Relaxed structures: AgGaS2

In AgGaS2, a fraction x of the Ga atoms was replaced by Al. Every composition used one cell of 8 atoms with 2 of these sites, and the atoms and the lattice relaxed.

AgGaS2 (I-42d), relaxed in PBEsol+D3(BJ):
{"group": "I-42d", "cell": {"a": 5.603, "c": 10.367}, "sites": [["Ag", "4a", 0, 0, 0], ["Ga", "4b", 0, 0, 0.5], ["S", "8d", 0.2193, 0.25, 0.625]]}

Ag2AlGaS4 (I-4), relaxed in PBEsol+D3(BJ):
{"group": "I-4", "cell": {"a": 5.592, "c": 10.34}, "sites": [["Ag", "2a", 0, 0, 0], ["Ag", "2d", 0, 0.5, 0.75], ["Al", "2c", 0, 0.5, 0.25], ["Ga", "2b", 0, 0, 0.5], ["S", "8g", 0.2167, 0.7488, 0.374]]}

Ag2AlGaS4 (I-4), relaxed in r2SCAN+D3(BJ)-ATM:
{"group": "I-4", "cell": {"a": 5.724, "c": 10.31}, "sites": [["Ag", "2a", 0, 0, 0], ["Ag", "2c", 0, 0.5, 0.25], ["Al", "2b", 0, 0, 0.5], ["Ga", "2d", 0, 0.5, 0.75], ["S", "8g", 0.2085, 0.2485, 0.6238]]}
